Relaxed structures: Sc2In3AlN6

In Sc2In3AlN6, every Al atom was replaced by B or Y. Each began in the structure of Sc2In3AlN6, and the atoms and the lattice relaxed within its symmetry.

Sc2In3AlN6 (P3m1), relaxed in r2SCAN (VASP):
{"group": "P3m1", "cell": {"a": 3.196, "c": 15.652}, "sites": [["Al", "1b", "1/3", "2/3", 0.1683], ["In", "1a", 0, 0, 0.0079], ["In", "1c", "2/3", "1/3", 0.329], ["In", "1c", "2/3", "1/3", 0.8328], ["N", "1a", 0, 0, 0.2385], ["N", "1a", 0, 0, 0.7449], ["N", "1b", "1/3", "2/3", 0.417], ["N", "1b", "1/3", "2/3", 0.9204], ["N", "1c", "2/3", "1/3", 0.0984], ["N", "1c", "2/3", "1/3", 0.5809], ["Sc", "1a", 0, 0, 0.4975], ["Sc", "1b", "1/3", "2/3", 0.6643]]}

Sc2In3AlN6 (P3m1), relaxed in N12 (VASP):
{"group": "P3m1", "cell": {"a": 3.165, "c": 15.511}, "sites": [["Al", "1b", "1/3", "2/3", 0.1687], ["In", "1a", 0, 0, 0.0079], ["In", "1c", "2/3", "1/3", 0.3298], ["In", "1c", "2/3", "1/3", 0.8318], ["N", "1a", 0, 0, 0.2384], ["N", "1a", 0, 0, 0.7431], ["N", "1b", "1/3", "2/3", 0.4187], ["N", "1b", "1/3", "2/3", 0.9198], ["N", "1c", "2/3", "1/3", 0.0993], ["N", "1c", "2/3", "1/3", 0.5809], ["Sc", "1a", 0, 0, 0.498], ["Sc", "1b", "1/3", "2/3", 0.6637]]}

Sc2In3AlN6 (P3m1), relaxed in HSE03 (VASP):
{"group": "P3m1", "cell": {"a": 3.188, "c": 15.6}, "sites": [["Al", "1b", "1/3", "2/3", 0.1683], ["In", "1a", 0, 0, 0.0079], ["In", "1c", "2/3", "1/3", 0.3289], ["In", "1c", "2/3", "1/3", 0.8329], ["N", "1a", 0, 0, 0.2387], ["N", "1a", 0, 0, 0.745], ["N", "1b", "1/3", "2/3", 0.4169], ["N", "1b", "1/3", "2/3", 0.9205], ["N", "1c", "2/3", "1/3", 0.0981], ["N", "1c", "2/3", "1/3", 0.581], ["Sc", "1a", 0, 0, 0.4974], ["Sc", "1b", "1/3", "2/3", 0.6644]]}

Sc2In3BN6 (P3m1), unstable to distortion according to a learned potential, relaxed in PBEsol (VASP):
{"group": "P3m1", "cell": {"a": 3.142, "c": 15.367}, "sites": [["B", "1b", "1/3", "2/3", 0.1685], ["In", "1a", 0, 0, 0.0152], ["In", "1c", "2/3", "1/3", 0.3224], ["In", "1c", "2/3", "1/3", 0.8354], ["N", "1a", 0, 0, 0.2287], ["N", "1a", 0, 0, 0.7454], ["N", "1b", "1/3", "2/3", 0.413], ["N", "1b", "1/3", "2/3", 0.9251], ["N", "1c", "2/3", "1/3", 0.1091], ["N", "1c", "2/3", "1/3", 0.5792], ["Sc", "1a", 0, 0, 0.4944], ["Sc", "1b", "1/3", "2/3", 0.6638]]}

Sc2In3BN6 (P3m1), unstable to distortion according to a learned potential, relaxed in HSE06 (VASP):
{"group": "P3m1", "cell": {"a": 3.143, "c": 15.36}, "sites": [["B", "1b", "1/3", "2/3", 0.1682], ["In", "1a", 0, 0, 0.0154], ["In", "1c", "2/3", "1/3", 0.3213], ["In", "1c", "2/3", "1/3", 0.8365], ["N", "1a", 0, 0, 0.2291], ["N", "1a", 0, 0, 0.7468], ["N", "1b", "1/3", "2/3", 0.4115], ["N", "1b", "1/3", "2/3", 0.9259], ["N", "1c", "2/3", "1/3", 0.108], ["N", "1c", "2/3", "1/3", 0.5791], ["Sc", "1a", 0, 0, 0.4939], ["Sc", "1b", "1/3", "2/3", 0.6643]]}

Sc2In3YN6 (P3m1), relaxed in r2SCAN (VASP):
{"group": "P3m1", "cell": {"a": 3.31, "c": 15.921}, "sites": [["In", "1a", 0, 0, 0.9965], ["In", "1c", "2/3", "1/3", 0.3403], ["In", "1c", "2/3", "1/3", 0.8273], ["N", "1a", 0, 0, 0.2556], ["N", "1a", 0, 0, 0.7422], ["N", "1b", "1/3", "2/3", 0.4254], ["N", "1b", "1/3", "2/3", 0.9118], ["N", "1c", "2/3", "1/3", 0.081], ["N", "1c", "2/3", "1/3", 0.5838], ["Sc", "1a", 0, 0, 0.503], ["Sc", "1b", "1/3", "2/3", 0.6647], ["Y", "1b", "1/3", "2/3", 0.1683]]}

Sc2In3YN6 (P3m1), relaxed in N12 (VASP):
{"group": "P3m1", "cell": {"a": 3.279, "c": 15.746}, "sites": [["In", "1a", 0, 0, 0.9966], ["In", "1c", "2/3", "1/3", 0.3408], ["In", "1c", "2/3", "1/3", 0.8265], ["N", "1a", 0, 0, 0.2554], ["N", "1a", 0, 0, 0.7407], ["N", "1b", "1/3", "2/3", 0.4268], ["N", "1b", "1/3", "2/3", 0.9115], ["N", "1c", "2/3", "1/3", 0.0819], ["N", "1c", "2/3", "1/3", 0.5837], ["Sc", "1a", 0, 0, 0.5033], ["Sc", "1b", "1/3", "2/3", 0.6641], ["Y", "1b", "1/3", "2/3", 0.1688]]}

Sc2In3YN6 (P3m1), relaxed in HSE03 (VASP):
{"group": "P3m1", "cell": {"a": 3.298, "c": 15.875}, "sites": [["In", "1a", 0, 0, 0.9966], ["In", "1c", "2/3", "1/3", 0.34], ["In", "1c", "2/3", "1/3", 0.8275], ["N", "1a", 0, 0, 0.2554], ["N", "1a", 0, 0, 0.7424], ["N", "1b", "1/3", "2/3", 0.4252], ["N", "1b", "1/3", "2/3", 0.912], ["N", "1c", "2/3", "1/3", 0.0811], ["N", "1c", "2/3", "1/3", 0.5838], ["Sc", "1a", 0, 0, 0.5029], ["Sc", "1b", "1/3", "2/3", 0.6648], ["Y", "1b", "1/3", "2/3", 0.1683]]}

Sc2In3YN6 (P3m1), relaxed in HSE06 (VASP):
{"group": "P3m1", "cell": {"a": 3.296, "c": 15.864}, "sites": [["In", "1a", 0, 0, 0.9966], ["In", "1c", "2/3", "1/3", 0.34], ["In", "1c", "2/3", "1/3", 0.8275], ["N", "1a", 0, 0, 0.2554], ["N", "1a", 0, 0, 0.7426], ["N", "1b", "1/3", "2/3", 0.4251], ["N", "1b", "1/3", "2/3", 0.912], ["N", "1c", "2/3", "1/3", 0.081], ["N", "1c", "2/3", "1/3", 0.5838], ["Sc", "1a", 0, 0, 0.5029], ["Sc", "1b", "1/3", "2/3", 0.6648], ["Y", "1b", "1/3", "2/3", 0.1682]]}
